Trigonal LaYO2 from first principles

The starting structure is a calculated one from the Alexandria database (agm002777300).

Our DFT code relaxed the cell in PBEsol, with our DFT code's soft PAW datasets, plane waves to 420 eV, Gaussian smearing of 0.1 eV. A copy was also relaxed with the hybrid HSE06 (our DFT code), the machine-learned potential MACE-MPA-0 and TM (VASP).

Computing times, on virtual CPUs of a shared AMD EPYC server
Method | k-points | One run
PBEsol (our DFT code) | 12×12×12 | 27 s on 1 CPU
TM (VASP) | 12×12×12 | not given
r2SCAN (VASP) | 12×12×12 | not given
HISS (our DFT code) | 11×11×11 | 4 min on 12 CPUs
HSE06 (our DFT code) | 11×11×11 | 2.1 min on 12 CPUs
RPA@r2SCAN (VASP) | n/a | not given
MACE-MPA-0 | n/a | under 1 s on 1 CPU
One run is the wall time to compute the 4-atom cell from scratch, at fixed geometry with those k-points, plus any analysis of its bands, orbitals and charges, which differs between methods. The RPA's time for a cell covers about twenty starts of its program, on the primitive cell and several k-meshes, which count as one run.

TM is Tao and Mo's meta-GGA, which comes from an expansion of the density matrix.

Formation energy (eV/atom): PBEsol gives −2.897, HSE06 gives −2.955, MACE-MPA-0 gives −3.005, TM gives −2.923
Volume per atom (Å³): PBEsol gives 20.33, HSE06 gives 20.82, MACE-MPA-0 gives 21.21, TM gives 20.76
Bulk modulus (GPa): PBEsol gives 102, MACE-MPA-0 gives 102
Shear modulus (GPa): PBEsol gives 43, MACE-MPA-0 gives 45
Debye temperature from elasticity (K): PBEsol gives 348, MACE-MPA-0 gives 358
Highest TO phonon at Γ (cm⁻¹): PBEsol gives 565, MACE-MPA-0 gives 554

It has no band gap in PBEsol. It has none in HISS or HSE06 either.

At 0 K, PBEsol finds no imaginary vibration at the zone centre. The RPA's numerical error is about 5 meV per atom in a crystal with a clear gap and 15 in one without, or at times three times that, so it doesn't resolve smaller differences. In RPA@r2SCAN (VASP), at the PBEsol geometry and so with some strain energy, this crystal's formation energy from the elements is −2.999 eV/atom.

data_LaYO2
_symmetry_space_group_name_H-M 'R-3m'
_symmetry_Int_Tables_number 166
_cell_length_a 3.819
_cell_length_b 3.819
_cell_length_c 19.315
_cell_angle_alpha 90
_cell_angle_beta 90
_cell_angle_gamma 120
loop_
_atom_site_label
_atom_site_fract_x
_atom_site_fract_y
_atom_site_fract_z
O1 0 0 0.3885
Y1 0 0 0.5
La1 0 0 0

La has 6 O at 2.45 Å.